Orthorhombic Ni2Bi3O7 from first principles

The starting structure is that of Mn2Bi3O7 (Cmc21), with Mn replaced by Ni.

VASP relaxed the atoms and the lattice in PBE+U, with PBE PAW potentials (O, Ni_pv, Bi), a 520 eV cutoff, Gaussian smearing of 0.05 eV, U = 6.2 eV on Ni d and 4×4×4 k-points along the computed cell's own vectors. r2SCAN was run once at that geometry, with no U, from the same starting spins. The spins are collinear and spin–orbit coupling is left out, so no moment has an orbital part. An atom's moment is the part within a sphere round it, so the atoms' moments needn't add up to the cell's. In a test, such moments on V to Ni lay typically 0.2 to 0.4 μB from measured ordered moments. In a test, a search of spin orders like the one below ended with antiparallel spins for three in four known antiferromagnets, and with parallel ones for seven in eight ferromagnets.

Computing times, on virtual CPUs of a shared server
Method | k-points | Work | Runs | Total CPU time
PBE+U (VASP) | 4×4×4 | 1 cell of 24 atoms, relaxed | 14 | 15 h
r2SCAN (VASP) | 4×4×4 | 1 cell of 24 atoms, fixed geometry | 1 | 2.3 h
A total includes any relaxation, mostly from another method's geometry, and further runs for band edges, spin states, other properties or references, whose cells and meshes can differ.

In a metal, r2SCAN tends to overstate moments. The PBE+U formation energy is against the pure elements, each relaxed by the same method but with no U on Ni. It includes the fitted corrections of Wang et al. (2021) that the Materials Project uses: −0.687 eV for each O and −2.541 eV for each Ni. In a test on known compounds, such values lay typically 0.05 eV per atom from measured enthalpies, and over 0.18 in one case of ten. It doesn't show whether the crystal is stable against other compounds.

Property | Method and value
Net spin moment of the 24-atom cell | PBE+U gives 0.00 μB, r2SCAN gives 0.00 μB
Formation energy | PBE+U gives −1.388 eV/atom
Volume | PBE+U gives 13.73 Å³ per atom

In PBE+U the state given has antiparallel spins that cancel, and no gap or one of under 0.1 eV. Its spins started with sizes of 1 μB on Ni. The crystal was first relaxed from a start with parallel spins, and two other patterns of signs were then tried at that geometry. The lower lay 37 meV per atom of Ni below the first state, so it was relaxed in its turn and is the one given. The first had parallel spins, with a net moment of 7.19 μB for this cell. An order that wasn't tried may lie lower. The relaxation kept the symmetry of the atoms and their starting spins. Any distortions of under 0.02 Å were then averaged out.

The crystal is orthorhombic (Cmc21). Its 24-atom cell in extended XYZ format, in Å:
24
Lattice="9.8817 -2.8805 0 9.8817 2.8805 0 0 0 5.788" pbc="T T T"
O 9.882 -1.509 2.732
O 9.882 1.509 5.626
O 4.233 0.848 3.191
O 15.53 0.848 3.191
O 15.53 -0.848 0.297
O 4.233 -0.848 0.297
O 12.487 0.073 4.249
O 7.276 0.073 4.249
O 7.276 -0.073 1.355
O 12.487 -0.073 1.355
O 1.886 -0.012 4.266
O 17.878 -0.012 4.266
O 17.878 0.012 1.372
O 1.886 0.012 1.372
Ni 11.995 1.382 5.747
Ni 7.768 1.382 5.747
Ni 7.768 -1.382 2.853
Ni 11.995 -1.382 2.853
Bi 9.882 2.002 3.443
Bi 9.882 -2.002 0.549
Bi 13.47 -1.535 5.592
Bi 6.293 -1.535 5.592
Bi 6.293 1.535 2.698
Bi 13.47 1.535 2.698

Spin moments in μB, in the same order of atoms:
PBE+U: 0.00 0.00 −0.03 0.03 −0.03 0.03 0.01 −0.01 0.01 −0.01 0.00 0.00 0.00 0.00 1.75 −1.75 1.75 −1.75 0.00 0.00 0.00 0.00 0.00 0.00
r2SCAN: 0.00 0.00 −0.05 0.05 −0.05 0.05 0.00 0.00 0.00 0.00 0.00 0.00 0.00 0.00 1.61 −1.61 1.61 −1.61 0.00 0.00 0.00 0.00 0.00 0.00